Relaxed structures: Cd4SeTe3

The amount of In in Cd4SeTe3 was varied, by putting it in place of one Cd atom (site 1 of 4) in cells of 32 and 8 atoms. In each cell the atoms and the lattice relaxed.

Cd4SeTe3 (R3m), relaxed in PBE+D3(BJ) (SIESTA):
{"group": "R3m", "cell": {"a": 4.562, "c": 44.692}, "sites": [["Cd", "3a", 0, 0, 0.0036], ["Cd", "3a", 0, 0, 0.2513], ["Cd", "3a", 0, 0, 0.4989], ["Cd", "3a", 0, 0, 0.7462], ["Se", "3a", 0, 0, 0.0634], ["Te", "3a", 0, 0, 0.3146], ["Te", "3a", 0, 0, 0.5622], ["Te", "3a", 0, 0, 0.8098]]}

In substituting for Cd (site 1 of 4) in Cd4SeTe3 (R3m), 6.25% In, relaxed in PBEsol (VASP):
{"group": "R3m", "cell": {"a": 9.082, "c": 44.422}, "sites": [["Cd", "3a", 0, 0, 0.2537], ["Cd", "3a", 0, 0, 0.5015], ["Cd", "3a", 0, 0, 0.7491], ["Cd", "9b", 0, 0.5, 0.5013], ["Cd", "9b", 0.0019, 0.501, 0.2536], ["Cd", "9b", 0.1668, 0.3336, 0.0829], ["Cd", "9b", 0.1688, 0.3375, 0.3285], ["In", "3a", 0, 0, 0.9967], ["Se", "3a", 0, 0, 0.9369], ["Se", "9b", 0.0002, 0.5001, 0.9363], ["Te", "3a", 0, 0, 0.1899], ["Te", "3a", 0, 0, 0.4381], ["Te", "3a", 0, 0, 0.6857], ["Te", "9b", 0.0003, 0.5001, 0.4378], ["Te", "9b", 0.1669, 0.3338, 0.5233], ["Te", "9b", 0.1699, 0.3397, 0.0191]]}

In substituting for Cd (site 1 of 4) in Cd4SeTe3 (R3m), 6.25% In, relaxed in PBE+D3(BJ) (SIESTA):
{"group": "R3m", "cell": {"a": 9.168, "c": 44.898}, "sites": [["Cd", "3a", 0, 0, 0.251], ["Cd", "3a", 0, 0, 0.4981], ["Cd", "3a", 0, 0, 0.7462], ["Cd", "9b", 0.0005, 0.5003, 0.4988], ["Cd", "9b", 0.0012, 0.5006, 0.2503], ["Cd", "9b", 0.0041, 0.5021, 0.0049], ["Cd", "9b", 0.1675, 0.3349, 0.0798], ["In", "3a", 0, 0, 0.0032], ["Se", "3a", 0, 0, 0.0635], ["Se", "9b", 0.1667, 0.3335, 0.3973], ["Te", "3a", 0, 0, 0.3144], ["Te", "3a", 0, 0, 0.5615], ["Te", "3a", 0, 0, 0.81], ["Te", "9b", 0.0011, 0.5006, 0.81], ["Te", "9b", 0.0074, 0.5037, 0.3141], ["Te", "9b", 0.1668, 0.3336, 0.8956]]}

In substituting for Cd (site 1 of 4) in Cd4SeTe3 (R3m), 25% In, relaxed in PBEsol (VASP):
8
Lattice="2.2896 3.9657 0 -2.2896 3.9657 0 0 -2.6438 15.0547" pbc="T T T"
Te 0 5.288 0.965
Cd 0 5.288 3.822
Te 0 2.644 4.759
Cd 0 2.644 7.585
Te 0 0 8.539
Cd 0 0 11.364
Se 0 5.288 12.118
In 0 5.288 14.829

In substituting for Cd (site 1 of 4) in Cd4SeTe3 (R3m), 25% In, relaxed in PBE+D3(BJ) (SIESTA):
8
Lattice="2.3092 3.9997 0 -2.3092 3.9997 0 0 -2.6665 15.2779" pbc="T T T"
Te 0 5.333 1.006
Cd 0 5.333 3.894
Te 0 2.666 4.843
Cd 0 2.666 7.695
Te 0 0 8.662
Cd 0 0 11.514
Se 0 5.333 12.273
In 0 5.333 15.043
